Relaxed structures: In2GaAlN4

In In2GaAlN4 at 3 GPa, every In atom was replaced by Sc or Y. Each began in the structure of In2GaAlN4, and the atoms and the lattice relaxed at 3 GPa within its symmetry.

Sc2GaAlN4 (P3m1), at 3 GPa, relaxed in PBE (VASP):
{"group": "P3m1", "cell": {"a": 3.348, "c": 10.428}, "sites": [["Al", "1a", 0, 0, 0.2505], ["Ga", "1a", 0, 0, 0.7502], ["N", "1a", 0, 0, 0.4305], ["N", "1a", 0, 0, 0.9384], ["N", "1c", "2/3", "1/3", 0.2041], ["N", "1c", "2/3", "1/3", 0.697], ["Sc", "1c", "2/3", "1/3", 0.4908], ["Sc", "1c", "2/3", "1/3", 0.9984]]}

Y2GaAlN4 (P3m1), at 3 GPa, relaxed in PBE (VASP):
{"group": "P3m1", "cell": {"a": 3.493, "c": 10.949}, "sites": [["Al", "1a", 0, 0, 0.2535], ["Ga", "1a", 0, 0, 0.7522], ["N", "1a", 0, 0, 0.4227], ["N", "1a", 0, 0, 0.9286], ["N", "1c", "2/3", "1/3", 0.2097], ["N", "1c", "2/3", "1/3", 0.7037], ["Y", "1c", "2/3", "1/3", 0.4919], ["Y", "1c", "2/3", "1/3", 0.9976]]}
